Relaxed structures: Fe3CoMn2

In Fe3CoMn2, every Mn atom was replaced by Pd, Pt or Au. Each began in the structure of Fe3CoMn2, and the atoms and the lattice relaxed within its symmetry.

Fe3CoPd2 (P3m1), spin-polarized, relaxed in PBEsol (Quantum ESPRESSO) (doubtful):
{"group": "P3m1", "cell": {"a": 2.6, "c": 12.492}, "sites": [["Co", "1b", "1/3", "2/3", 0.7606], ["Fe", "1b", "1/3", "2/3", 0.0649], ["Fe", "1c", "2/3", "1/3", 0.6005], ["Fe", "1c", "2/3", "1/3", 0.9086], ["Pd", "1b", "1/3", "2/3", 0.4293], ["Pd", "1c", "2/3", "1/3", 0.2362]]}

Fe3CoPt2 (P3m1), spin-polarized, unstable to distortion according to a learned potential, relaxed in PBEsol (Quantum ESPRESSO) (doubtful):
{"group": "P3m1", "cell": {"a": 2.635, "c": 12.388}, "sites": [["Co", "1b", "1/3", "2/3", 0.7609], ["Fe", "1b", "1/3", "2/3", 0.0581], ["Fe", "1c", "2/3", "1/3", 0.6052], ["Fe", "1c", "2/3", "1/3", 0.9126], ["Pt", "1b", "1/3", "2/3", 0.4323], ["Pt", "1c", "2/3", "1/3", 0.2309]]}

Fe3CoPd2 (P3m1), held on the lattice of Fe3CoMn2, spin-polarized, relaxed in PBEsol (Quantum ESPRESSO):
{"group": "P3m1", "cell": {"a": 2.435, "c": 11.645}, "sites": [["Co", "1b", "1/3", "2/3", 0.7586], ["Fe", "1b", "1/3", "2/3", 0.0609], ["Fe", "1c", "2/3", "1/3", 0.6033], ["Fe", "1c", "2/3", "1/3", 0.9126], ["Pd", "1b", "1/3", "2/3", 0.4293], ["Pd", "1c", "2/3", "1/3", 0.2353]]}
